Sc6ZnHfN8 (P-42m)

This crystal was modelled from Sc6ZnGeN8 (P-42m; itself made from GaAl3N4 by substitution) by replacing Ge by Hf.

How was it computed?
Structure relaxed by r2SCAN in the program VASP. Also run on that structure: the hybrid HSE06 (VASP). Relaxed separately: PBEsol (Quantum ESPRESSO).

Computing times, on virtual CPUs of a shared Intel Xeon server
Method | k-points | One run
r2SCAN (VASP) | 5×5×3 | not given
PBEsol (Quantum ESPRESSO) | 5×5×3 | 3.8 min on 8 CPUs
HSE06 (VASP) | 3×3×2 | not given
One run is the wall time to compute the 16-atom cell from scratch, at fixed geometry with those k-points, plus any analysis of its bands, orbitals and charges, which differs between methods.

Where are the atoms?
data_Sc6ZnHfN8
_symmetry_space_group_name_H-M 'P-42m'
_symmetry_Int_Tables_number 111
_cell_length_a 4.88
_cell_length_b 4.88
_cell_length_c 9.622
_cell_angle_alpha 90
_cell_angle_beta 90
_cell_angle_gamma 90
loop_
_atom_site_label
_atom_site_fract_x
_atom_site_fract_y
_atom_site_fract_z
N1 0.2511 0.2511 0.126
N2 0.2452 0.2452 0.6214
Sc1 0 0.5 0.2422
Sc2 0.5 0.5 0.5
Sc3 0.5 0.5 0
Zn1 0 0 0
Hf1 0 0 0.5

Hf has 4 N at 2.06 Å; Sc has 4 N at 2.06 to 2.17 Å; Zn has 4 N at 2.12 Å.

What does the calculation predict?
Property | r2SCAN | HSE06 | PBEsol
Band gap (eV) | 2.07 | 2.76 | 1.69
Formation energy (eV/atom) | −1.666 | n/a | −1.528
Volume per atom (Å³) | 14.32 | n/a | 14.01
Harmonic-mean electron mass (m_e) | 1.128 | n/a | n/a

In r2SCAN the gap is indirect; the valence edge is mainly N p; the conduction edge is mainly Sc d. GLLB-SC in the program GPAW has no result, as it didn't converge within the allowed steps.

What is known of its stability?
At 0 K, the machine-learned potential PET-OMat-S+D3(BJ) finds no imaginary vibration in a supercell of 64 atoms.